Relaxed structures: Ca3MnO4

The amount of Sc in strained Ca3MnO4 was varied, by putting it in place of one Ca atom (site 1 of 2) in cells of 32 and 16 atoms. In each cell the atoms and the lattice normal to the strained plane relaxed.

Ca3MnO4 (C2/m), under +0.5% of biaxial strain in the (010) plane ({110} on the underlying cubic axes), spin-polarized, relaxed in PBEsol (VASP):
{"group": "C2/m", "cell": {"a": 10.982, "b": 3.304, "c": 5.771, "beta": 99.74}, "sites": [["Ca", "2d", 0, 0.5, 0.5], ["Ca", "4i", 0.2484, 0.5, 0.2453], ["Mn", "2a", 0, 0, 0], ["O", "4i", 0.1183, 0.5, 0.8822], ["O", "4i", 0.1253, 0, 0.3703]]}

Sc substituting for Ca (site 1 of 2) in Ca3MnO4 (C2/m), under +0.5% of biaxial strain in the (010) plane ({110} on the underlying cubic axes), 8.33% Sc, spin-polarized, relaxed in PBEsol (VASP):
{"group": "P-1", "cell": {"a": 7.365, "b": 7.443, "c": 8.721, "alpha": 74.57, "beta": 65.4, "gamma": 72.17}, "sites": [["Ca", "1d", 0.5, 0, 0], ["Ca", "2i", 0.0604, 0.9444, 0.3161], ["Ca", "2i", 0.188, 0.8069, 0.9391], ["Ca", "2i", 0.2496, 0.2485, 0.7501], ["Ca", "2i", 0.3139, 0.6899, 0.5652], ["Ca", "2i", 0.4366, 0.5595, 0.1868], ["Mn", "2i", 0.1251, 0.3726, 0.1238], ["Mn", "2i", 0.3774, 0.1222, 0.3732], ["O", "2i", 0.0357, 0.2378, 0.4054], ["O", "2i", 0.0878, 0.6501, 0.2385], ["O", "2i", 0.1521, 0.0942, 0.0347], ["O", "2i", 0.209, 0.5292, 0.8529], ["O", "2i", 0.2922, 0.9667, 0.6501], ["O", "2i", 0.3228, 0.4142, 0.4708], ["O", "2i", 0.4034, 0.8468, 0.2855], ["O", "2i", 0.4583, 0.2806, 0.1011], ["Sc", "1g", 0, 0.5, 0.5]]}

Sc substituting for Ca (site 1 of 2) in Ca3MnO4 (C2/m), under +0.5% of biaxial strain in the (010) plane ({110} on the underlying cubic axes), 16.7% Sc, spin-polarized, relaxed in PBEsol (VASP):
16
Lattice="-0.9278 5.4129 1.6222 0.0037 0.0038 6.4784 5.7688 -0.0018 -3.2361" pbc="T T T"
Sc 2.884 -0.001 -1.618
O 4.739 1.247 -1.626
O 1.989 1.273 -0.092
Mn 0 0 0
Ca 3.889 2.724 0.004
O 2.828 4.1 1.536
Ca 2.886 0.001 1.621
O 4.866 1.306 1.634
Ca 0.942 2.649 1.621
Mn 0.002 0.002 3.239
Ca 3.903 2.765 3.244
O -0.021 4.109 3.23
O 2.017 1.315 3.328
Ca 0.956 2.691 4.861
O 2.855 4.142 4.957
O 0.106 4.168 6.49
